Relaxed structures: Mg5VO6

In Mg5VO6, every V atom was replaced by Nb or Ta. Each began in the structure of Mg5VO6, and the atoms and the lattice relaxed within its symmetry.

Mg5VO6 (C2/m), spin-polarized, relaxed in PBEsol (VASP):
{"group": "C2/m", "cell": {"a": 5.17, "b": 8.957, "c": 5.168, "beta": 109.47}, "sites": [["Mg", "2a", 0, 0, 0], ["Mg", "4g", 0, 0.3342, 0], ["Mg", "4h", 0, 0.1669, 0.5], ["O", "4i", 0.2466, 0, 0.7536], ["O", "8j", 0.2468, 0.169, 0.2475], ["V", "2d", 0, 0.5, 0.5]]}

Mg5TaO6 (C2/m), relaxed in PBEsol (VASP) (doubtful: a missing or small moment may come from starting with too little spin, or none):
{"group": "C2/m", "cell": {"a": 5.229, "b": 9.185, "c": 5.208, "beta": 109.97}, "sites": [["Mg", "2a", 0, 0, 0], ["Mg", "4g", 0, 0.3343, 0], ["Mg", "4h", 0, 0.1658, 0.5], ["O", "4i", 0.2404, 0, 0.7584], ["O", "8j", 0.2453, 0.176, 0.2483], ["Ta", "2d", 0, 0.5, 0.5]]}
